Relaxed structures: Zn4S3Se

Shear strain was applied to Zn4S3Se between [0001] and [1-100]. The strain is the decrease of the right angle between them, in hundredths of a radian. Only the atoms relaxed in the strained cells.

Zn4S3Se (P3m1), +1.2% shear strain between [0001] and [1-100], relaxed in PBE (GPAW):
{"group": "Cm", "cell": {"a": 6.748, "b": 3.896, "c": 25.494, "beta": 90.69}, "sites": [["S", "2a", 0.1663, 0.5, 0.5939], ["S", "2a", 0.1664, 0.5, 0.0939], ["S", "2a", 0.3327, 0, 0.4716], ["S", "2a", 0.3334, 0, 0.8388], ["S", "2a", 0.4991, 0.5, 0.3493], ["S", "2a", 0.4999, 0.5, 0.7161], ["Se", "2a", 0.3323, 0, 0.2206], ["Se", "2a", 0.4992, 0.5, 0.9655], ["Zn", "2a", 0.0001, 0, 0.257], ["Zn", "2a", 0.0005, 0, 0.6236], ["Zn", "2a", 0.0011, 0, 0.8684], ["Zn", "2a", 0.1669, 0.5, 0.5013], ["Zn", "2a", 0.167, 0.5, 0.0017], ["Zn", "2a", 0.3334, 0, 0.379], ["Zn", "2a", 0.334, 0, 0.1235], ["Zn", "2a", 0.3341, 0, 0.7461]]}

Zn4S3Se (P3m1), +2.4% shear strain between [0001] and [1-100], relaxed in PBE (GPAW):
{"group": "Cm", "cell": {"a": 6.748, "b": 3.896, "c": 25.495, "beta": 91.38}, "sites": [["S", "2a", 0.1659, 0.5, 0.5938], ["S", "2a", 0.1662, 0.5, 0.0939], ["S", "2a", 0.332, 0, 0.4716], ["S", "2a", 0.3337, 0, 0.8388], ["S", "2a", 0.4981, 0.5, 0.3493], ["S", "2a", 0.4998, 0.5, 0.7161], ["Se", "2a", 0.3312, 0, 0.2206], ["Se", "2a", 0.4985, 0.5, 0.9655], ["Zn", "2a", 0, 0, 0.257], ["Zn", "2a", 0.0011, 0, 0.6236], ["Zn", "2a", 0.0024, 0, 0.8684], ["Zn", "2a", 0.1672, 0.5, 0.5013], ["Zn", "2a", 0.1674, 0.5, 0.0017], ["Zn", "2a", 0.3334, 0, 0.379], ["Zn", "2a", 0.3347, 0, 0.1235], ["Zn", "2a", 0.3349, 0, 0.7461]]}

Zn4S3Se (P3m1), +3.6% shear strain between [0001] and [1-100], relaxed in PBE (GPAW):
{"group": "Cm", "cell": {"a": 6.749, "b": 3.896, "c": 25.497, "beta": 92.06}, "sites": [["S", "2a", 0.1656, 0.5, 0.5938], ["S", "2a", 0.166, 0.5, 0.0939], ["S", "2a", 0.3312, 0, 0.4716], ["S", "2a", 0.3342, 0, 0.8388], ["S", "2a", 0.4968, 0.5, 0.3493], ["S", "2a", 0.4999, 0.5, 0.7161], ["Se", "2a", 0.33, 0, 0.2206], ["Se", "2a", 0.4978, 0.5, 0.9655], ["Zn", "2a", 0.0017, 0, 0.6236], ["Zn", "2a", 0.0038, 0, 0.8684], ["Zn", "2a", 0.1673, 0.5, 0.5013], ["Zn", "2a", 0.1679, 0.5, 0.0017], ["Zn", "2a", 0.3332, 0, 0.379], ["Zn", "2a", 0.3354, 0, 0.1235], ["Zn", "2a", 0.3359, 0, 0.7461], ["Zn", "2a", 0.4999, 0.5, 0.257]]}
